Relaxed structures: Sr3Ca5As4

Shear strain was applied to Sr3Ca5As4 between [010] and [001]. The strain is the decrease of the right angle between them, in hundredths of a radian. Indices refer to the conventional cell of the ordered crystal (C2). On the tetragonal axes of the simpler crystal in which Ca and Sr aren't told apart, [001] is of the type <110> and [010] is of the type <001>. Only the atoms relaxed in the strained cells.

Sr3Ca5As4 (C2), relaxed in SOGGA (VASP):
{"group": "C2", "cell": {"a": 6.5, "b": 16.069, "c": 6.501, "beta": 90.54}, "sites": [["As", "2a", 0, 0.3636, 0], ["As", "2a", 0, 0.6348, 0], ["As", "2b", 0, 0.1354, 0.5], ["As", "2b", 0, 0.8685, 0.5], ["Ca", "2a", 0, 0.1816, 0], ["Ca", "2a", 0, 0.8187, 0], ["Ca", "2b", 0, 0.3194, 0.5], ["Ca", "4c", 0.2484, 0.9981, 0.7501], ["Sr", "2b", 0, 0.6817, 0.5], ["Sr", "4c", 0.25, 0.5, 0.7516]]}

Sr3Ca5As4 (C2), relaxed in HISS (our DFT code):
{"group": "C2", "cell": {"a": 6.673, "b": 16.119, "c": 6.673, "beta": 90.06}, "sites": [["As", "2a", 0, 0.3645, 0], ["As", "2a", 0, 0.6368, 0], ["As", "2b", 0, 0.1317, 0.5], ["As", "2b", 0, 0.8638, 0.5], ["Ca", "2a", 0, 0.1805, 0], ["Ca", "2a", 0, 0.8186, 0], ["Ca", "2b", 0, 0.6795, 0.5], ["Ca", "4c", 0.2482, 0.0035, 0.2509], ["Sr", "2b", 0, 0.319, 0.5], ["Sr", "4c", 0.2496, 0.4994, 0.2485]]}

Sr3Ca5As4 (C2), relaxed in rev-vdW-DF2 (CP2K):
{"group": "C2", "cell": {"a": 6.623, "b": 16.202, "c": 6.621, "beta": 90.36}, "sites": [["As", "2a", 0, 0.3631, 0], ["As", "2a", 0, 0.6354, 0], ["As", "2b", 0, 0.1361, 0.5], ["As", "2b", 0, 0.8684, 0.5], ["Ca", "2a", 0, 0.1815, 0], ["Ca", "2a", 0, 0.8191, 0], ["Ca", "2b", 0, 0.3199, 0.5], ["Ca", "4c", 0.2482, 0.9973, 0.7497], ["Sr", "2b", 0, 0.6815, 0.5], ["Sr", "4c", 0.2499, 0.0002, 0.2479]]}

Sr3Ca5As4 (C2), +1.12% shear strain between [010] and [001], relaxed in r2SCAN (our DFT code):
12
Lattice="-0.0367 -6.6096 -0.0135 0.0003 0.0439 -6.613 8.0913 0.0237 3.3066" pbc="T T T"
Ca 0.015 -1.624 -4.977
Sr 2.917 -3.368 -3.315
As 5.942 -3.182 -3.317
Ca 5.163 -0.089 -3.312
As 2.196 0.019 -3.326
Sr 7.998 -4.915 -1.661
Sr 0.07 -1.631 -1.657
Ca 2.902 -6.464 -0.006
As 2.188 -3.344 0.001
Ca 5.16 -3.141 0.001
As 5.873 0.019 0.008
Ca 7.944 -4.922 1.656

Sr3Ca5As4 (C2), +1.12% shear strain between [010] and [001], relaxed in PBEsol (our DFT code):
12
Lattice="-0.0364 -6.5106 0.0002 0.0003 0.0568 -6.5094 8.0315 0.0166 3.2547" pbc="T T T"
Sr 2.898 -3.241 -3.255
As 5.9 -3.161 -3.257
As 2.17 0.03 -3.256
Ca 5.121 0.016 -3.254
Sr 7.988 -4.833 -1.629
Sr 0.011 -1.603 -1.627
Ca 8.004 -1.567 -1.638
Ca 2.88 -6.463 -0.001
As 5.801 -6.467 0.001
As 2.163 -3.266 0.003
Ca 5.116 -3.199 0.004
Ca 7.952 -4.853 1.638

Sr3Ca5As4 (C2), +1.12% shear strain between [010] and [001], relaxed in HISS (our DFT code):
12
Lattice="-0.0366 -6.6726 -0.0319 0.0003 0.026 -6.673 8.0592 0.0331 3.3367" pbc="T T T"
Ca 0.045 -1.66 -5.029
Sr 2.905 -3.473 -3.357
As 5.921 -3.199 -3.357
Ca 5.145 -0.18 -3.35
As 2.187 0.011 -3.376
Sr 7.924 -4.969 -1.686
Sr 0.116 -1.652 -1.678
Ca 2.893 -6.445 -0.009
As 2.176 -3.397 -0.003
Ca 5.142 -3.084 -0.003
As 5.855 -0.002 0.013
Ca 7.862 -4.961 1.657

Sr3Ca5As4 (C2), +1.12% shear strain between [010] and [001], relaxed in rev-vdW-DF2 (CP2K):
12
Lattice="-0.0367 -6.6213 -0.0082 0.0003 0.0493 -6.6233 8.1009 0.0211 3.3117" pbc="T T T"
Ca 0.009 -1.62 -4.981
Sr 2.925 -3.357 -3.318
As 5.952 -3.193 -3.318
Ca 5.169 -0.06 -3.314
As 2.194 0.022 -3.327
Sr 8.014 -4.921 -1.662
Sr 0.055 -1.632 -1.656
Ca 2.905 -6.504 -0.004
As 2.187 -3.341 0.003
Ca 5.164 -3.172 0.002
As 5.883 0.026 0.007
Ca 7.967 -4.933 1.66

Sr3Ca5As4 (C2), +2.25% shear strain between [010] and [001], relaxed in r2SCAN (our DFT code):
12
Lattice="-0.0737 -6.6096 -0.0135 0.0006 0.0439 -6.613 8.0911 0.0699 3.3067" pbc="T T T"
Ca 0.009 -1.623 -4.977
Sr 2.9 -3.36 -3.314
As 5.924 -3.133 -3.32
Ca 5.161 -0.071 -3.312
As 2.195 0.025 -3.321
Sr 7.966 -4.868 -1.662
Sr 0.064 -1.632 -1.657
Ca 2.866 -6.44 -0.01
As 2.17 -3.342 0.005
Ca 5.142 -3.108 0.004
As 5.873 0.064 0.006
Ca 7.913 -4.877 1.654

Sr3Ca5As4 (C2), +2.25% shear strain between [010] and [001], relaxed in PBEsol (our DFT code):
12
Lattice="-0.0732 -6.5106 0.0002 0.0006 0.0568 -6.5094 8.0313 0.062 3.2547" pbc="T T T"
Sr 2.881 -3.247 -3.256
As 5.883 -3.101 -3.259
As 2.17 0.033 -3.256
Ca 5.12 0.017 -3.254
Sr 7.947 -4.787 -1.629
Sr 0.013 -1.602 -1.628
Ca 8.008 -1.521 -1.638
Ca 2.843 -6.425 -0.003
As 5.764 -6.423 0.001
As 2.144 -3.272 0.006
Ca 5.097 -3.151 0.007
Ca 7.914 -4.808 1.637

Sr3Ca5As4 (C2), +2.25% shear strain between [010] and [001], relaxed in HISS (our DFT code):
12
Lattice="-0.0734 -6.6726 -0.0319 0.0006 0.026 -6.673 8.059 0.0797 3.3369" pbc="T T T"
Ca 0.034 -1.658 -5.027
Sr 2.889 -3.458 -3.357
As 5.904 -3.154 -3.361
As 2.185 0.018 -3.369
Ca 5.143 -0.15 -3.35
Sr 7.898 -4.921 -1.688
Sr 0.106 -1.654 -1.678
Ca 2.857 -6.43 -0.013
As 2.159 -3.391 0.002
Ca 5.124 -3.058 0.001
As 5.855 0.044 0.009
Ca 7.837 -4.918 1.655

Sr3Ca5As4 (C2), +2.25% shear strain between [010] and [001], relaxed in rev-vdW-DF2 (CP2K):
12
Lattice="-0.0738 -6.6213 -0.0082 0.0006 0.0493 -6.6233 8.1007 0.0673 3.3118" pbc="T T T"
Ca 0.004 -1.619 -4.981
Sr 2.908 -3.351 -3.318
As 5.934 -3.142 -3.321
As 2.194 0.026 -3.324
Ca 5.167 -0.041 -3.314
Sr 7.982 -4.874 -1.663
Sr 0.049 -1.632 -1.657
Ca 2.868 -6.48 -0.007
As 5.809 -6.549 -0.003
As 2.168 -3.34 0.006
Ca 5.145 -3.137 0.004
Ca 7.936 -4.888 1.659

Sr3Ca5As4 (C2), +3.38% shear strain between [010] and [001], relaxed in r2SCAN (our DFT code):
12
Lattice="-0.1108 -6.6096 -0.0135 0.001 0.0439 -6.613 8.0909 0.116 3.3068" pbc="T T T"
Ca 0 -1.623 -4.976
Sr 2.883 -3.348 -3.313
As 5.907 -3.087 -3.324
As 2.194 0.031 -3.315
Ca 5.159 -0.045 -3.311
Sr 7.938 -4.821 -1.663
Sr 0.053 -1.632 -1.658
As 5.762 -6.499 -0.011
Ca 2.829 -6.421 -0.014
As 2.152 -3.337 0.008
Ca 5.123 -3.081 0.007
Ca 7.887 -4.833 1.652

Sr3Ca5As4 (C2), +3.38% shear strain between [010] and [001], relaxed in PBEsol (our DFT code):
12
Lattice="-0.1099 -6.5106 0.0002 0.001 0.0568 -6.5094 8.0312 0.1075 3.2547" pbc="T T T"
Ca -0.022 -1.583 -4.892
Sr 2.865 -3.247 -3.256
As 5.866 -3.05 -3.262
As 2.169 0.037 -3.256
Ca 5.118 0.028 -3.254
Sr 7.909 -4.742 -1.63
Sr 0.011 -1.603 -1.628
Ca 2.807 -6.394 -0.004
As 5.727 -6.381 0
As 2.125 -3.274 0.009
Ca 5.077 -3.107 0.009
Ca 7.88 -4.763 1.636

Sr3Ca5As4 (C2), +3.38% shear strain between [010] and [001], relaxed in SOGGA (VASP):
12
Lattice="-0.11 -6.5005 0.0025 0.001 0.059 -6.4995 8.0338 0.1061 3.2497" pbc="T T T"
As 5.869 -3.049 -3.255
Sr 2.868 -3.229 -3.249
As 2.166 0.037 -3.249
Ca 5.118 0.049 -3.248
Sr 7.92 -4.733 -1.626
Sr 0.001 -1.599 -1.626
Ca 8.005 -1.472 -1.634
Ca 2.809 -6.404 -0.001
As 5.733 -6.366 0.001
As 2.121 -3.265 0.009
Ca 5.076 -3.119 0.009
Ca 7.896 -4.756 1.636

Sr3Ca5As4 (C2), +3.38% shear strain between [010] and [001], relaxed in HISS (our DFT code):
12
Lattice="-0.1103 -6.6726 -0.0319 0.001 0.026 -6.673 8.0588 0.1262 3.3372" pbc="T T T"
Ca 0.023 -1.657 -5.026
Sr 2.873 -3.442 -3.356
As 5.887 -3.11 -3.365
As 2.183 0.024 -3.359
Ca 5.141 -0.12 -3.35
Sr 7.872 -4.873 -1.69
Sr 0.094 -1.656 -1.677
Ca 2.821 -6.414 -0.02
As 2.141 -3.385 0.006
Ca 5.107 -3.03 0.003
As 5.855 0.089 0.006
Ca 7.812 -4.875 1.652

Sr3Ca5As4 (C2), +3.38% shear strain between [010] and [001], relaxed in rev-vdW-DF2 (CP2K):
12
Lattice="-0.1109 -6.6213 -0.0082 0.001 0.0493 -6.6233 8.1006 0.1135 3.3118" pbc="T T T"
Ca -0.004 -1.619 -4.981
Sr 2.892 -3.342 -3.318
As 5.917 -3.093 -3.324
As 2.193 0.031 -3.319
Ca 5.165 -0.019 -3.314
Sr 7.952 -4.828 -1.663
Sr 0.042 -1.632 -1.658
Ca 2.832 -6.461 -0.01
As 5.772 -6.501 -0.006
As 2.15 -3.338 0.009
Ca 5.125 -3.107 0.007
Ca 7.908 -4.842 1.659
